Relaxed structures: Al2SeS

One point defect at a time was put into Al2SeS: S vacancy; Se-on-S antisite. The perfect cell has 32 atoms. Its lattice was held, and the atoms relaxed.

Al2SeS (P-6m2), relaxed in rev-vdW-DF2 (VASP):
{"group": "P-6m2", "cell": {"a": 3.666, "c": 16.115}, "sites": [["Al", "2g", 0, 0, 0.0803], ["Al", "2h", "1/3", "2/3", 0.4199], ["S", "2h", "1/3", "2/3", 0.1437], ["Se", "2g", 0, 0, 0.3446]]}

A neutral S vacancy in Al2SeS (P-6m2), 32-atom cell, relaxed in rev-vdW-DF2 (VASP):
{"group": "P3m1", "cell": {"a": 7.331, "c": 16.115}, "sites": [["Al", "1a", 0, 0, 0.4211], ["Al", "1a", 0, 0, 0.5814], ["Al", "1b", "1/3", "2/3", 0.0761], ["Al", "1b", "1/3", "2/3", 0.9162], ["Al", "3d", 0.3112, 0.1556, 0.9166], ["Al", "3d", 0.3287, 0.1644, 0.0782], ["Al", "3d", 0.5001, 0.0003, 0.5825], ["Al", "3d", 0.5003, 0.0006, 0.422], ["S", "1a", 0, 0, 0.1451], ["S", "3d", 0.5001, 0.0002, 0.14], ["S", "3d", 0.501, 0.002, 0.8564], ["Se", "1b", "1/3", "2/3", 0.3469], ["Se", "1b", "1/3", "2/3", 0.6573], ["Se", "3d", 0.332, 0.166, 0.6578], ["Se", "3d", 0.3339, 0.1669, 0.3462]]}

A neutral Se-on-S antisite in Al2SeS (P-6m2), 32-atom cell, relaxed in rev-vdW-DF2 (VASP):
{"group": "P3m1", "cell": {"a": 7.331, "c": 16.115}, "sites": [["Al", "1a", 0, 0, 0.4193], ["Al", "1a", 0, 0, 0.5794], ["Al", "1b", "1/3", "2/3", 0.0815], ["Al", "1b", "1/3", "2/3", 0.9209], ["Al", "3d", 0.0005, 0.5003, 0.4191], ["Al", "3d", 0.0007, 0.5004, 0.5792], ["Al", "3d", 0.3347, 0.1674, 0.0818], ["Al", "3d", 0.3392, 0.1696, 0.9215], ["S", "1a", 0, 0, 0.144], ["S", "3d", 0.0005, 0.5003, 0.1454], ["S", "3d", 0.5, 0, 0.8574], ["Se", "1a", 0, 0, 0.848], ["Se", "1b", "1/3", "2/3", 0.3435], ["Se", "1b", "1/3", "2/3", 0.6551], ["Se", "3d", 0.3333, 0.1667, 0.344], ["Se", "3d", 0.3339, 0.167, 0.6543]]}
